Relaxed structures: Cd3ZnS2Se2

The amount of In in strained Cd3ZnS2Se2 was varied, by putting it in place of one Cd atom (site 3 of 3) in cells of 32 and 16 atoms. In each cell the atoms and the lattice normal to the strained plane relaxed.

Cd3ZnS2Se2 (Pm), under +1.2% of biaxial strain in the (001) plane (on the ordered crystal's own axes), relaxed in PBEsol (VASP):
{"group": "Pm", "cell": {"a": 7.128, "b": 4.178, "c": 7.241, "beta": 110.05}, "sites": [["Cd", "1a", 0.4983, 0, 0.4909], ["Cd", "1b", 0.0026, 0.5, 0.4928], ["Cd", "1b", 0.5011, 0.5, 0.0076], ["S", "1a", 0.1185, 0, 0.3573], ["S", "1b", 0.6253, 0.5, 0.3769], ["Se", "1a", 0.6397, 0, 0.8781], ["Se", "1b", 0.1094, 0.5, 0.8847], ["Zn", "1a", 0.0051, 0, 0.0118]]}

In substituting for Cd (site 3 of 3) in Cd3ZnS2Se2 (Pm), under +1.2% of biaxial strain in the (001) plane (on the ordered crystal's own axes), 8.33% In, relaxed in PBEsol (VASP):
32
Lattice="8.3557 0 0 -4.1778 -4.8015 6.7292 0 -9.6811 -6.7259" pbc="T T T"
Cd 0.005 -12.008 -3.368
Cd 4.173 -12.008 -3.368
Cd 2.089 -8.512 -3.365
Cd 6.267 -8.513 -3.361
S -2.089 -10.882 -2.522
S 2.089 -10.876 -2.512
S 2.089 -3.645 -2.522
S 6.267 -3.647 -2.501
Se 0 -7.243 -2.418
Se 4.178 -7.243 -2.418
Cd -2.089 -10.783 0.009
Cd 2.089 -10.819 0.017
Zn 0.028 -7.349 0.028
Zn 4.15 -7.349 0.028
Cd 2.089 -3.59 0.003
Zn 0.012 -0.029 0.02
Zn 4.166 -0.029 0.02
In 6.267 -3.56 0.063
Se 2.089 -13.386 0.741
Se -2.089 -13.35 0.739
Se -2.089 -6.204 0.742
Se 2.089 -6.151 0.749
S 0.01 -9.555 0.806
S 4.167 -9.555 0.806
S 0.044 -2.262 0.797
S 4.134 -2.262 0.797
Cd -0.012 -9.594 3.346
Cd 4.19 -9.594 3.346
Cd -2.089 -6.075 3.377
Cd 2.089 -6.064 3.375
Se -0.002 -4.791 4.299
Se 4.18 -4.791 4.299

In substituting for Cd (site 3 of 3) in Cd3ZnS2Se2 (Pm), under +1.2% of biaxial strain in the (001) plane (on the ordered crystal's own axes), 16.7% In, relaxed in PBEsol (VASP):
16
Lattice="0 -4.8041 6.7543 -4.1778 -2.4372 -6.75 4.1778 -2.4372 -6.75" pbc="T T T"
Cd 0.004 -7.204 -10.137
Cd -2.089 -6 -6.768
Zn 0.02 -2.504 -6.749
In 2.089 -6.034 -6.641
S -0.044 -4.701 -5.94
Cd -0.004 -4.767 -3.387
Cd -2.089 -1.274 -3.357
Cd 2.089 -1.266 -3.392
S -2.089 -3.641 -2.476
S 2.089 -3.633 -2.545
Se -0.002 -7.23 -2.443
Zn -0.02 -0.067 0
Se 2.089 -6.13 0.73
Se -2.089 -6.243 0.768
S 0.044 -2.264 0.81
Se 0.002 -4.793 4.307
